Relaxed structures: Mg5ZnO6

In Mg5ZnO6, every Mg atom was replaced by Ca, Cu, Cd or Sn. Each began in the structure of Mg5ZnO6, and the atoms and the lattice relaxed within its symmetry.

Ca5ZnO6 (Amm2), unstable to distortion according to a learned potential, relaxed in r2SCAN:
{"group": "Amm2", "cell": {"a": 4.726, "b": 3.868, "c": 20.311}, "sites": [["Ca", "2a", 0, 0, 0.1068], ["Ca", "2a", 0, 0, 0.4499], ["Ca", "2a", 0, 0, 0.7785], ["Ca", "2b", 0.5, 0, 0.2174], ["Ca", "2b", 0.5, 0, 0.893], ["O", "2a", 0, 0, 0.2198], ["O", "2a", 0, 0, 0.5568], ["O", "2a", 0, 0, 0.8908], ["O", "2b", 0.5, 0, 0.1003], ["O", "2b", 0.5, 0, 0.4544], ["O", "2b", 0.5, 0, 0.7785], ["Zn", "2b", 0.5, 0, 0.5537]]}

Ca5ZnO6 (Amm2), unstable to distortion according to a learned potential, relaxed in PBEsol:
{"group": "Amm2", "cell": {"a": 4.702, "b": 3.847, "c": 20.202}, "sites": [["Ca", "2a", 0, 0, 0.1069], ["Ca", "2a", 0, 0, 0.4499], ["Ca", "2a", 0, 0, 0.7786], ["Ca", "2b", 0.5, 0, 0.2175], ["Ca", "2b", 0.5, 0, 0.8928], ["O", "2a", 0, 0, 0.2199], ["O", "2a", 0, 0, 0.5568], ["O", "2a", 0, 0, 0.8908], ["O", "2b", 0.5, 0, 0.1007], ["O", "2b", 0.5, 0, 0.4539], ["O", "2b", 0.5, 0, 0.7785], ["Zn", "2b", 0.5, 0, 0.5537]]}

Cu5ZnO6 (Amm2), relaxed in PBEsol:
{"group": "Amm2", "cell": {"a": 3.969, "b": 3.758, "c": 17.017}, "sites": [["Cu", "2a", 0, 0, 0.2316], ["Cu", "2a", 0, 0, 0.5679], ["Cu", "2a", 0, 0, 0.8971], ["Cu", "2b", 0.5, 0, 0.104], ["Cu", "2b", 0.5, 0, 0.7697], ["O", "2a", 0, 0, 0.0926], ["O", "2a", 0, 0, 0.4257], ["O", "2a", 0, 0, 0.7573], ["O", "2b", 0.5, 0, 0.2365], ["O", "2b", 0.5, 0, 0.5701], ["O", "2b", 0.5, 0, 0.9009], ["Zn", "2b", 0.5, 0, 0.4467]]}

Cd5ZnO6 (Amm2), relaxed in r2SCAN:
{"group": "Amm2", "cell": {"a": 4.708, "b": 3.749, "c": 19.918}, "sites": [["Cd", "2a", 0, 0, 0.2213], ["Cd", "2a", 0, 0, 0.5516], ["Cd", "2a", 0, 0, 0.891], ["Cd", "2b", 0.5, 0, 0.1081], ["Cd", "2b", 0.5, 0, 0.7836], ["O", "2a", 0, 0, 0.1107], ["O", "2a", 0, 0, 0.4435], ["O", "2a", 0, 0, 0.7802], ["O", "2b", 0.5, 0, 0.2213], ["O", "2b", 0.5, 0, 0.5449], ["O", "2b", 0.5, 0, 0.8991], ["Zn", "2b", 0.5, 0, 0.4446]]}

Cd5ZnO6 (Amm2), relaxed in PBEsol:
{"group": "Amm2", "cell": {"a": 4.706, "b": 3.738, "c": 19.805}, "sites": [["Cd", "2a", 0, 0, 0.2214], ["Cd", "2a", 0, 0, 0.552], ["Cd", "2a", 0, 0, 0.8909], ["Cd", "2b", 0.5, 0, 0.1081], ["Cd", "2b", 0.5, 0, 0.7834], ["O", "2a", 0, 0, 0.1107], ["O", "2a", 0, 0, 0.4435], ["O", "2a", 0, 0, 0.78], ["O", "2b", 0.5, 0, 0.2214], ["O", "2b", 0.5, 0, 0.5452], ["O", "2b", 0.5, 0, 0.8989], ["Zn", "2b", 0.5, 0, 0.4445]]}
